Relaxed structures: HfZrO4

In HfZrO4, every O atom was replaced by S or Se. Each began in the structure of HfZrO4, and the atoms and the lattice relaxed within its symmetry.

HfZrO4 (Pban), relaxed in LDA (SIESTA):
{"group": "Pban", "origin": 2, "cell": {"a": 5.022, "b": 5.095, "c": 5.017}, "sites": [["Hf", "2a", 0.25, 0.25, 0], ["O", "8m", 0.0089, 0.0414, 0.25], ["Zr", "2c", 0.25, 0.75, 0.5]]}

HfZrS4 (P4/nbm), unstable to distortion according to a learned potential, relaxed in PBEsol (VASP):
{"group": "P4/nbm", "origin": 2, "cell": {"a": 6.244, "c": 6.117}, "sites": [["Hf", "2c", 0.25, 0.75, 0], ["S", "8m", 0.0383, 0.5383, 0.7391], ["Zr", "2b", 0.25, 0.25, 0.5]]}

HfZrS4 (P4/nbm), unstable to distortion according to a learned potential, relaxed in LDA (SIESTA):
{"group": "P4/nbm", "origin": 2, "cell": {"a": 6.207, "c": 6.081}, "sites": [["Hf", "2c", 0.25, 0.75, 0], ["S", "8m", 0.0376, 0.5376, 0.7396], ["Zr", "2b", 0.25, 0.25, 0.5]]}

HfZrSe4 (P4/nbm), unstable to distortion according to a learned potential, relaxed in PBEsol (VASP):
{"group": "P4/nbm", "origin": 2, "cell": {"a": 6.569, "c": 6.43}, "sites": [["Hf", "2c", 0.25, 0.75, 0], ["Se", "8m", 0.0371, 0.5371, 0.7395], ["Zr", "2b", 0.25, 0.25, 0.5]]}

HfZrSe4 (P4/nbm), unstable to distortion according to a learned potential, relaxed in LDA (SIESTA):
{"group": "P4/nbm", "origin": 2, "cell": {"a": 6.548, "c": 6.408}, "sites": [["Hf", "2c", 0.25, 0.75, 0], ["Se", "8m", 0.0385, 0.5385, 0.7398], ["Zr", "2b", 0.25, 0.25, 0.5]]}
